Relaxed structures: LiAlS2

In LiAlS2, every Li atom was replaced by Na or K. Each began in the structure of LiAlS2, and the atoms and the lattice relaxed within its symmetry.

LiAlS2 (P-4m2), relaxed in HSE06 (VASP):
{"group": "P-4m2", "cell": {"a": 3.683, "c": 5.739}, "sites": [["Al", "1c", 0.5, 0.5, 0.5], ["Li", "1a", 0, 0, 0], ["S", "2g", 0, 0.5, 0.269]]}

LiAlS2 (P-4m2), relaxed in PBEsol (GPAW):
{"group": "P-4m2", "cell": {"a": 3.68, "c": 5.762}, "sites": [["Al", "1c", 0.5, 0.5, 0.5], ["Li", "1a", 0, 0, 0], ["S", "2g", 0, 0.5, 0.2679]]}

LiAlS2 (P-4m2), relaxed in WC (Quantum ESPRESSO):
{"group": "P-4m2", "cell": {"a": 3.68, "c": 5.74}, "sites": [["Al", "1c", 0.5, 0.5, 0.5], ["Li", "1a", 0, 0, 0], ["S", "2g", 0, 0.5, 0.2666]]}

LiAlS2 (P-4m2), relaxed in GAM (VASP):
{"group": "P-4m2", "cell": {"a": 3.708, "c": 5.781}, "sites": [["Al", "1c", 0.5, 0.5, 0.5], ["Li", "1a", 0, 0, 0], ["S", "2g", 0, 0.5, 0.2733]]}

LiAlS2 (P-4m2), relaxed in r2SCAN+D3(BJ) (GPAW):
{"group": "P-4m2", "cell": {"a": 3.677, "c": 5.699}, "sites": [["Al", "1c", 0.5, 0.5, 0.5], ["Li", "1a", 0, 0, 0], ["S", "2g", 0, 0.5, 0.2675]]}

LiAlS2 (P-4m2), relaxed in r2SCANh (VASP):
{"group": "P-4m2", "cell": {"a": 3.678, "c": 5.729}, "sites": [["Al", "1c", 0.5, 0.5, 0.5], ["Li", "1a", 0, 0, 0], ["S", "2g", 0, 0.5, 0.2691]]}

LiAlS2 (P-4m2), relaxed in LDA (SIESTA):
{"group": "P-4m2", "cell": {"a": 3.654, "c": 5.649}, "sites": [["Al", "1c", 0.5, 0.5, 0.5], ["Li", "1a", 0, 0, 0], ["S", "2g", 0, 0.5, 0.2628]]}

NaAlS2 (P-4m2), relaxed in PBEsol (GPAW):
{"group": "P-4m2", "cell": {"a": 3.713, "c": 6.582}, "sites": [["Al", "1c", 0.5, 0.5, 0.5], ["Na", "1a", 0, 0, 0], ["S", "2g", 0, 0.5, 0.2988]]}

NaAlS2 (P-4m2), relaxed in r2SCAN (VASP):
{"group": "P-4m2", "cell": {"a": 3.721, "c": 6.548}, "sites": [["Al", "1c", 0.5, 0.5, 0.5], ["Na", "1a", 0, 0, 0], ["S", "2g", 0, 0.5, 0.2999]]}

NaAlS2 (P-4m2), relaxed in WC (Quantum ESPRESSO):
{"group": "P-4m2", "cell": {"a": 3.714, "c": 6.599}, "sites": [["Al", "1c", 0.5, 0.5, 0.5], ["Na", "1a", 0, 0, 0], ["S", "2g", 0, 0.5, 0.2992]]}

NaAlS2 (P-4m2), relaxed in GAM (VASP):
{"group": "P-4m2", "cell": {"a": 3.75, "c": 6.568}, "sites": [["Al", "1c", 0.5, 0.5, 0.5], ["Na", "1a", 0, 0, 0], ["S", "2g", 0, 0.5, 0.3028]]}

NaAlS2 (P-4m2), relaxed in r2SCAN+D3(BJ) (GPAW):
{"group": "P-4m2", "cell": {"a": 3.707, "c": 6.533}, "sites": [["Al", "1c", 0.5, 0.5, 0.5], ["Na", "1a", 0, 0, 0], ["S", "2g", 0, 0.5, 0.2988]]}

NaAlS2 (P-4m2), relaxed in r2SCANh (VASP):
{"group": "P-4m2", "cell": {"a": 3.716, "c": 6.55}, "sites": [["Al", "1c", 0.5, 0.5, 0.5], ["Na", "1a", 0, 0, 0], ["S", "2g", 0, 0.5, 0.3001]]}

NaAlS2 (P-4m2), relaxed in LDA (SIESTA):
{"group": "P-4m2", "cell": {"a": 3.681, "c": 6.493}, "sites": [["Al", "1c", 0.5, 0.5, 0.5], ["Na", "1a", 0, 0, 0], ["S", "2g", 0, 0.5, 0.2954]]}

KAlS2 (P-4m2), unstable to distortion according to a learned potential, relaxed in PBEsol (GPAW):
{"group": "P-4m2", "cell": {"a": 3.751, "c": 7.308}, "sites": [["Al", "1c", 0.5, 0.5, 0.5], ["K", "1a", 0, 0, 0], ["S", "2g", 0, 0.5, 0.3206]]}

KAlS2 (P-4m2), unstable to distortion according to a learned potential, relaxed in r2SCAN (VASP):
{"group": "P-4m2", "cell": {"a": 3.761, "c": 7.365}, "sites": [["Al", "1c", 0.5, 0.5, 0.5], ["K", "1a", 0, 0, 0], ["S", "2g", 0, 0.5, 0.3239]]}

KAlS2 (P-4m2), unstable to distortion according to a learned potential, relaxed in WC (Quantum ESPRESSO):
{"group": "P-4m2", "cell": {"a": 3.757, "c": 7.323}, "sites": [["Al", "1c", 0.5, 0.5, 0.5], ["K", "1a", 0, 0, 0], ["S", "2g", 0, 0.5, 0.3209]]}

KAlS2 (P-4m2), unstable to distortion according to a learned potential, relaxed in GAM (VASP):
{"group": "P-4m2", "cell": {"a": 3.794, "c": 7.341}, "sites": [["Al", "1c", 0.5, 0.5, 0.5], ["K", "1a", 0, 0, 0], ["S", "2g", 0, 0.5, 0.3255]]}

KAlS2 (P-4m2), unstable to distortion according to a learned potential, relaxed in r2SCAN+D3(BJ) (GPAW):
{"group": "P-4m2", "cell": {"a": 3.738, "c": 7.331}, "sites": [["Al", "1c", 0.5, 0.5, 0.5], ["K", "1a", 0, 0, 0], ["S", "2g", 0, 0.5, 0.322]]}

KAlS2 (P-4m2), unstable to distortion according to a learned potential, relaxed in r2SCANh (VASP):
{"group": "P-4m2", "cell": {"a": 3.755, "c": 7.361}, "sites": [["Al", "1c", 0.5, 0.5, 0.5], ["K", "1a", 0, 0, 0], ["S", "2g", 0, 0.5, 0.324]]}

KAlS2 (P-4m2), unstable to distortion according to a learned potential, relaxed in LDA (SIESTA):
{"group": "P-4m2", "cell": {"a": 3.715, "c": 7.235}, "sites": [["Al", "1c", 0.5, 0.5, 0.5], ["K", "1a", 0, 0, 0], ["S", "2g", 0, 0.5, 0.3177]]}
